Computed properties of ScHF (F-43m)

The starting structure is that of TiH2 (Fm-3m), with half of the H replaced by F and Ti replaced by Sc in one ordered arrangement.

PBE: plane-wave DFT (our DFT code), gave the structure
SevenNet-0: machine-learned potential, relaxed for itself
LDA: plane-wave DFT (Quantum ESPRESSO), relaxed for itself

Computing times, on virtual CPUs of a shared Intel Xeon (Granite Rapids) server
Method | k-points | One run
PBE (our DFT code) | 13×13×13 | 8.7 s on 1 CPU
LDA (Quantum ESPRESSO) | 13×13×13 | not given
rSCAN (VASP) | 13×13×13 | not given
SevenNet-0 | n/a | under 1 s on 1 CPU
One run is the wall time to compute the 3-atom cell from scratch, at fixed geometry with those k-points, plus any analysis of its bands, orbitals and charges, which differs between methods.

A machine-learned potential finds that this structure, once disturbed, distorts and gains at least 49 meV per atom. The density of states is a broadened average over interpolated bands, and can be 20% or more from the value at the Fermi level itself. The Fermi velocity is from interpolated bands, which at times puts it 10 to 20% too low.

The crystal is cubic (F-43m). Its primitive cell in POSCAR format:
ScHF
1.0
0 2.5472 2.5472
2.5472 0 2.5472
2.5472 2.5472 0
H F Sc
1 1 1
Direct
0.75 0.75 0.75
0.25 0.25 0.25
0 0 0

At 0 K, PBE finds no imaginary vibration at the zone centre, though SevenNet-0 finds it unstable against strain.

Property | PBE | SevenNet-0 | LDA
Formation energy (eV/atom) | −1.794 | −1.856 | n/a
Volume per atom (Å³) | 11.02 | 11.46 | 10.14
Bulk modulus (GPa) | 96 | n/a | n/a
Density of states at E_F (states/eV per atom) | 0.61 | n/a | 0.56
Shear modulus (GPa) | 32 | n/a | n/a
Debye temperature from elasticity (K) | 473 | n/a | n/a
Highest phonon at Γ (cm⁻¹) | 966 | 542 | n/a
Mean Fermi velocity (10⁵ m/s) | 2.9 | n/a | 3.1

It has no band gap in PBE, and the states at the Fermi level are mainly Sc d.